Crystal record: BaTaNbO6 (Cm)

This crystal was built from SrTa2O6 (C2/m) by replacing 50% of the Ta by Nb in an ordered pattern, then replacing Sr by Ba.

r2SCAN: meta-GGA DFT (our DFT code), gave the structure
G0W0@HSE06: many-body GW (VASP), at the r2SCAN geometry
PBEsol: plane-wave DFT (our DFT code), relaxed for itself

Computing times, on virtual CPUs of a shared AMD EPYC server
Method | k-points | One run
r2SCAN (our DFT code) | 7×7×4 | 1.9 min on 1 CPU
PBEsol (our DFT code) | 7×7×4 | 72 s on 1 CPU
r2SCAN+rVV10 (our DFT code) | 7×7×4 | 50 s on 1 CPU
rMGGAC (VASP) | 7×7×4 | not given
HSE12+SOC (our DFT code) | 4×4×2 | 4.2 min on 2 CPUs
HSE06 (VASP) | 4×4×2 | not given
G0W0@HSE06 (VASP) | 4×4×2 | not given
evGW0@r2SCAN (VASP) | 4×4×2 | not given
G0W0+BSE (VASP) | 6×6×3 | not given
One run is the wall time to compute the 9-atom cell from scratch, at fixed geometry with those k-points, plus any analysis of its bands, orbitals and charges, which differs between methods. The time of a method with +BSE in its name includes its semilocal bands and screening, but not the run whose gap it borrows.

The G0W0@HSE06 gap is rough, as its basis and k-mesh aren't fully converged.

The crystal is monoclinic (Cm). Its primitive cell in POSCAR format:
BaTaNbO6
1.0
4.9612 -1.9525 0.0839
4.9612 1.9525 0.0839
-3.0809 0 7.2319
O Ba Nb Ta
6 1 1 1
Direct
0.0068 0.0068 0.6645
0.9926 0.9926 0.3353
0.3038 0.3038 0.4374
0.6986 0.6986 0.5607
0.309 0.309 0.8427
0.6893 0.6893 0.1556
0.0011 0.0011 0.003
0.1729 0.1729 0.6122
0.8259 0.8259 0.3887

At 0 K, r2SCAN finds no imaginary vibration at the zone centre.

Property | Method and value
Band gap (eV) | r2SCAN gives 4.09, G0W0@HSE06 gives 6.07, PBEsol gives 3.57
Formation energy (eV/atom) | r2SCAN gives −3.151, PBEsol gives −2.955
Volume per atom (Å³) | r2SCAN gives 15.68, PBEsol gives 15.48
Mean static permittivity | r2SCAN gives 14.8, PBEsol gives 15.7
Bulk modulus (GPa) | PBEsol gives 91
Harmonic-mean electron mass (m_e) | r2SCAN gives 1.321, PBEsol gives 1.201

In r2SCAN the gap is indirect; the valence edge is mainly O p; the conduction edge is mainly Nb d. The self-consistent evGW0@r2SCAN in the program VASP gives a band gap of 5.99 eV. Excitons were added by the Bethe-Salpeter equation (G0W0+BSE, in VASP), on PBEsol bands moved rigidly to the gap of G0W0@HSE06. In tests, such excitons' binding energies lay up to 35% above those of published calculations. The ions are held still. In a polar crystal their screening weakens the real binding, at times severalfold if it is well under 1 eV. The equation's k-mesh and limited bands can put its refractive index 5% off, or 10% near the absorption edge. Too narrow a borrowed gap puts the excitons too low by as much, and an index too high. In G0W0+BSE, the lowest direct exciton's binding energy is 1.13 eV, the lowest bright exciton's energy is 5.32 eV and the mean refractive index at 589 nm is 1.99. The binding energy counts from the smallest direct gap, and that exciton is dark or weak.